Relaxed structures: Sc5Ru4In

Films of Sc5Ru4In with (110) faces were cut to different thicknesses. Each has the bulk's composition, and bare surfaces. Indices refer to the conventional cell of the ordered crystal (P4/mmm). The in-plane lattice was held at the bulk's, and all atoms relaxed.

Sc5Ru4In (P4/mmm), relaxed in r2SCAN+D3(BJ)-ATM:
{"group": "P4/mmm", "cell": {"a": 3.223, "c": 16.714}, "sites": [["In", "1d", 0.5, 0.5, 0.5], ["Ru", "2h", 0.5, 0.5, 0.0955], ["Ru", "2h", 0.5, 0.5, 0.2869], ["Sc", "1a", 0, 0, 0], ["Sc", "2g", 0, 0, 0.1878], ["Sc", "2g", 0, 0, 0.3721]]}

The (110) surface of Sc5Ru4In (P4/mmm), 4.5 Å film, relaxed in r2SCAN:
20
Lattice="16.7878 0 0 0 4.571 0 0 0 15.2647" pbc="T T F"
Sc 0 2.286 5.932
Sc 6.396 2.286 6.439
Sc 10.392 2.286 6.439
In 8.394 0 6.453
Sc 3.436 2.286 6.499
Sc 13.352 2.286 6.499
Ru 4.99 0 6.641
Ru 11.798 0 6.641
Ru 1.291 0 7.141
Ru 15.497 0 7.141
Ru 1.291 2.286 8.124
Ru 15.497 2.286 8.124
Ru 4.99 2.286 8.624
Ru 11.798 2.286 8.624
Sc 3.436 0 8.766
Sc 6.396 0 8.826
Sc 10.392 0 8.826
Sc 13.352 0 8.766
In 8.394 2.286 8.812
Sc 0 0 9.332

The (110) surface of Sc5Ru4In (P4/mmm), 4.5 Å film, relaxed in PBEsol:
20
Lattice="16.6482 0 0 0 4.5292 0 0 0 15.2647" pbc="T T F"
Sc 0 2.265 5.934
Sc 6.318 2.265 6.448
Sc 10.33 2.265 6.448
In 8.324 0 6.479
Sc 3.37 2.265 6.493
Sc 13.278 2.265 6.493
Ru 4.91 0 6.658
Ru 11.739 0 6.658
Ru 1.278 0 7.112
Ru 15.37 0 7.112
Ru 1.278 2.265 8.153
Ru 15.37 2.265 8.153
Ru 4.91 2.265 8.606
Ru 11.739 2.265 8.606
Sc 3.37 0 8.772
Sc 6.318 0 8.816
Sc 10.33 0 8.816
Sc 13.278 0 8.772
In 8.324 2.265 8.786
Sc 0 0 9.331

The (110) surface of Sc5Ru4In (P4/mmm), 4.5 Å film, relaxed in r2SCAN+D3(BJ)-ATM:
20
Lattice="16.7133 0 0 0 4.5578 0 0 0 15.2647" pbc="T T F"
Sc 0 2.279 5.931
Sc 6.365 2.279 6.436
Sc 10.349 2.279 6.436
In 8.357 0 6.457
Sc 3.41 2.279 6.492
Sc 13.303 2.279 6.492
Ru 4.958 0 6.638
Ru 11.756 0 6.638
Ru 1.29 0 7.131
Ru 15.423 0 7.131
Ru 1.29 2.279 8.134
Ru 15.423 2.279 8.134
Ru 4.958 2.279 8.626
Ru 11.756 2.279 8.626
Sc 3.41 0 8.772
Sc 6.365 0 8.828
Sc 10.349 0 8.828
Sc 13.303 0 8.772
In 8.357 2.279 8.808
Sc 0 0 9.334

The (110) surface of Sc5Ru4In (P4/mmm), 6.8 Å film, relaxed in r2SCAN:
30
Lattice="16.7878 0 0 0 4.571 0 0 0 17.5294" pbc="T T F"
In 8.394 0 6.381
Sc 6.292 2.286 6.405
Sc 10.495 2.286 6.405
Ru 1.611 0 6.596
Ru 4.849 0 6.603
Ru 11.939 0 6.603
Ru 15.176 0 6.596
Sc 0 2.286 6.567
Sc 3.187 2.286 6.55
Sc 13.601 2.286 6.55
Sc 0 0 8.765
Sc 3.203 0 8.765
Sc 6.32 0 8.765
Sc 10.468 0 8.765
Sc 13.585 0 8.765
Ru 1.619 2.286 8.765
Ru 4.895 2.286 8.765
In 8.394 2.286 8.765
Ru 11.893 2.286 8.765
Ru 15.168 2.286 8.765
Ru 1.611 0 10.934
Ru 4.849 0 10.927
Ru 11.939 0 10.927
Ru 15.176 0 10.934
Sc 0 2.286 10.962
Sc 3.187 2.286 10.979
Sc 13.601 2.286 10.979
In 8.394 0 11.149
Sc 6.292 2.286 11.124
Sc 10.495 2.286 11.124

The (110) surface of Sc5Ru4In (P4/mmm), 6.8 Å film, relaxed in PBEsol:
30
Lattice="16.6482 0 0 0 4.5292 0 0 0 17.5294" pbc="T T F"
In 8.324 0 6.417
Sc 6.212 2.265 6.421
Sc 10.436 2.265 6.421
Ru 1.59 0 6.625
Ru 4.792 0 6.638
Ru 11.857 0 6.638
Ru 15.059 0 6.625
Sc 0 2.265 6.564
Sc 3.138 2.265 6.554
Sc 13.51 2.265 6.554
Sc 0 0 8.765
Sc 3.172 0 8.765
Sc 6.267 0 8.765
Sc 10.381 0 8.765
Sc 13.476 0 8.765
Ru 1.603 2.265 8.765
Ru 4.843 2.265 8.765
In 8.324 2.265 8.765
Ru 11.805 2.265 8.765
Ru 15.045 2.265 8.765
Ru 1.59 0 10.904
Ru 4.792 0 10.892
Ru 11.857 0 10.892
Ru 15.059 0 10.904
Sc 0 2.265 10.965
Sc 3.138 2.265 10.976
Sc 13.51 2.265 10.976
In 8.324 0 11.112
Sc 6.212 2.265 11.109
Sc 10.436 2.265 11.109

The (110) surface of Sc5Ru4In (P4/mmm), 6.8 Å film, relaxed in r2SCAN+D3(BJ)-ATM:
30
Lattice="16.7133 0 0 0 4.5578 0 0 0 17.5294" pbc="T T F"
In 8.357 0 6.378
Sc 6.277 2.279 6.403
Sc 10.436 2.279 6.403
Ru 1.607 0 6.597
Ru 4.834 0 6.603
Ru 11.879 0 6.603
Ru 15.106 0 6.597
Sc 0 2.279 6.567
Sc 3.178 2.279 6.552
Sc 13.535 2.279 6.552
Sc 0 0 8.765
Sc 3.195 0 8.765
Sc 6.304 0 8.765
Sc 10.41 0 8.765
Sc 13.518 0 8.765
Ru 1.615 2.279 8.765
Ru 4.881 2.279 8.765
In 8.357 2.279 8.765
Ru 11.832 2.279 8.765
Ru 15.099 2.279 8.765
Ru 1.607 0 10.932
Ru 4.834 0 10.927
Ru 11.879 0 10.927
Ru 15.106 0 10.932
Sc 0 2.279 10.962
Sc 3.178 2.279 10.978
Sc 13.535 2.279 10.978
Sc 6.277 2.279 11.127
Sc 10.436 2.279 11.127
In 8.357 0 11.151

The (110) surface of Sc5Ru4In (P4/mmm), 9.1 Å film, relaxed in r2SCAN:
40
Lattice="16.7878 0 0 0 4.571 0 0 0 19.7942" pbc="T T F"
In 8.394 0 6.341
Sc 6.273 2.286 6.352
Sc 10.515 2.286 6.352
Ru 1.614 0 6.607
Ru 4.806 0 6.581
Ru 11.982 0 6.581
Ru 15.174 0 6.607
Sc 0 2.286 6.613
Sc 3.176 2.286 6.585
Sc 13.612 2.286 6.585
In 8.394 2.286 8.605
Sc 6.326 0 8.711
Sc 10.462 0 8.711
Ru 4.902 2.286 8.736
Ru 11.886 2.286 8.736
Sc 0 0 8.78
Sc 3.21 0 8.785
Sc 13.578 0 8.785
Ru 1.618 2.286 8.771
Ru 15.17 2.286 8.771
Ru 1.618 0 11.023
Ru 15.17 0 11.023
Sc 0 2.286 11.014
Sc 3.21 2.286 11.009
Sc 13.578 2.286 11.009
Ru 4.902 0 11.058
Ru 11.886 0 11.058
Sc 6.326 2.286 11.083
Sc 10.462 2.286 11.083
In 8.394 0 11.189
Sc 0 0 13.181
Sc 3.176 0 13.209
Sc 13.612 0 13.209
Ru 1.614 2.286 13.187
Ru 4.806 2.286 13.214
Ru 11.982 2.286 13.214
Ru 15.174 2.286 13.187
Sc 6.273 0 13.442
Sc 10.515 0 13.442
In 8.394 2.286 13.453

The (110) surface of Sc5Ru4In (P4/mmm), 9.1 Å film, relaxed in PBEsol:
40
Lattice="16.6482 0 0 0 4.5292 0 0 0 19.7942" pbc="T T F"
In 8.324 0 6.375
Sc 6.203 2.265 6.376
Sc 10.446 2.265 6.376
Ru 4.756 0 6.629
Ru 11.892 0 6.629
Sc 0 2.265 6.618
Sc 3.139 2.265 6.599
Sc 13.509 2.265 6.599
Ru 1.6 0 6.655
Ru 15.049 0 6.655
In 8.324 2.265 8.62
Sc 6.278 0 8.723
Sc 10.37 0 8.723
Ru 4.856 2.265 8.744
Ru 11.792 2.265 8.744
Sc 0 0 8.791
Sc 3.182 0 8.8
Sc 13.466 0 8.8
Ru 1.601 2.265 8.773
Ru 15.047 2.265 8.773
Ru 1.601 0 11.022
Ru 4.856 0 11.05
Ru 11.792 0 11.05
Ru 15.047 0 11.022
Sc 0 2.265 11.004
Sc 3.182 2.265 10.994
Sc 13.466 2.265 10.994
Sc 6.278 2.265 11.071
Sc 10.37 2.265 11.071
In 8.324 0 11.174
Ru 1.6 2.265 13.139
Ru 15.049 2.265 13.139
Sc 0 0 13.176
Sc 3.139 0 13.195
Sc 13.509 0 13.195
Ru 4.756 2.265 13.165
Ru 11.892 2.265 13.165
Sc 6.203 0 13.418
Sc 10.446 0 13.418
In 8.324 2.265 13.419

The (110) surface of Sc5Ru4In (P4/mmm), 9.1 Å film, relaxed in r2SCAN+D3(BJ)-ATM:
40
Lattice="16.7133 0 0 0 4.5578 0 0 0 19.7942" pbc="T T F"
In 8.357 0 6.348
Sc 6.253 2.279 6.351
Sc 10.46 2.279 6.351
Ru 1.609 0 6.61
Ru 4.79 0 6.583
Ru 11.923 0 6.583
Ru 15.105 0 6.61
Sc 0 2.279 6.614
Sc 3.165 2.279 6.587
Sc 13.548 2.279 6.587
In 8.357 2.279 8.612
Sc 6.307 0 8.714
Sc 10.406 0 8.714
Ru 4.887 2.279 8.739
Ru 11.826 2.279 8.739
Sc 0 0 8.784
Sc 3.2 0 8.788
Sc 13.513 0 8.788
Ru 1.613 2.279 8.775
Ru 15.1 2.279 8.775
Ru 1.613 0 11.02
Ru 15.1 0 11.02
Sc 0 2.279 11.011
Sc 3.2 2.279 11.006
Sc 13.513 2.279 11.006
Ru 4.887 0 11.055
Ru 11.826 0 11.055
Sc 6.307 2.279 11.08
Sc 10.406 2.279 11.08
In 8.357 0 11.182
Sc 0 0 13.18
Sc 3.165 0 13.207
Sc 13.548 0 13.207
Ru 1.609 2.279 13.184
Ru 4.79 2.279 13.211
Ru 11.923 2.279 13.211
Ru 15.105 2.279 13.184
Sc 6.253 0 13.443
Sc 10.46 0 13.443
In 8.357 2.279 13.446
